Crystal record: MgHg2Zn2S5 (R3m)

The starting structure is that of ZnS (R3m), with 2/5 of the Zn replaced by Hg and 1/5 of the Zn replaced by Mg in one ordered arrangement.

How was it computed?
Our DFT code relaxed the cell in r2SCAN, with our DFT code's soft PAW datasets, plane waves to 500 eV, Gaussian smearing of 0.02 eV. That geometry also served for the hybrid HSE06 (our DFT code).

Computing times, on virtual CPUs of a shared AMD EPYC server
Method | k-points | One run
r2SCAN (our DFT code) | 7×7×7 | 2.2 min on 1 CPU
MGGAC (VASP) | 7×7×7 | not given
mBJ (VASP) | 7×7×7 | not given
HSE06 (our DFT code) | 4×4×4 | 66 s on 2 CPUs
DSH (our DFT code) | 4×4×4 | 97 s on 2 CPUs
One run is the wall time to compute the 10-atom cell from scratch, at fixed geometry with those k-points, plus any analysis of its bands, orbitals and charges, which differs between methods. One run of DSH (our DFT code) leaves out the run for its permittivity.

Spin-orbit coupling is left out of the properties listed below, though the crystal holds Hg. The formation energy's elemental references include the S8 molecule. For the thermal conductivity, force constants were fitted to randomly displaced supercells, with k-meshes of their own, for the phonons' Boltzmann equation with three-phonon, four-phonon and isotope scattering. The crystal is perfect, ordered and at its 0 K volume, and conduction and scattering by electrons are left out. With r2SCAN or PBEsol, half of about 90 measured crystals came within a fifth and nine in ten within a factor of 2, not counting the softest and most anharmonic, for which no value is given. Heat that tunnels between modes is added, by Wigner's formula. A random alloy can conduct several times less than an ordered one, and tens of times less if its masses differ widely. A learned potential lacks long-range dipole forces, and is typically 10 to 25% from DFT.

What does the calculation predict?
Band gap (eV): r2SCAN gives 1.10, HSE06 gives 1.70
Formation energy (eV/atom): r2SCAN gives −0.791
Volume per atom (Å³): r2SCAN gives 22.65
Mean lattice thermal conductivity at 300 K (W/(m K)): r2SCAN gives 2.09

In r2SCAN the gap is direct; the valence edge is mainly S p; the conduction edge is mainly Hg s and S s. Local-orbital vdW-DF in the program SIESTA disagrees on the volume per atom, giving 24.81 Å³. PBEsol in our DFT code disagrees on the band gap, giving 0.67 eV.

What is known of its stability?
At 0 K, r2SCAN finds no imaginary vibration at the zone centre, though PBEsol in our DFT code finds a vibration that is very soft or unstable.

Where are the atoms?
data_MgHg2Zn2S5
_symmetry_space_group_name_H-M 'R3m'
_symmetry_Int_Tables_number 160
_cell_length_a 3.984
_cell_length_b 3.984
_cell_length_c 49.414
_cell_angle_alpha 90
_cell_angle_beta 90
_cell_angle_gamma 120
loop_
_atom_site_label
_atom_site_fract_x
_atom_site_fract_y
_atom_site_fract_z
Mg1 0 0 0.8642
S1 0 0 0.3197
S2 0 0 0.9135
S3 0 0 0.5145
S4 0 0 0.7864
S5 0 0 0.0471
Zn1 0 0 0.4674
Zn2 0 0 0.0002
Hg1 0 0 0.2685
Hg2 0 0 0.7352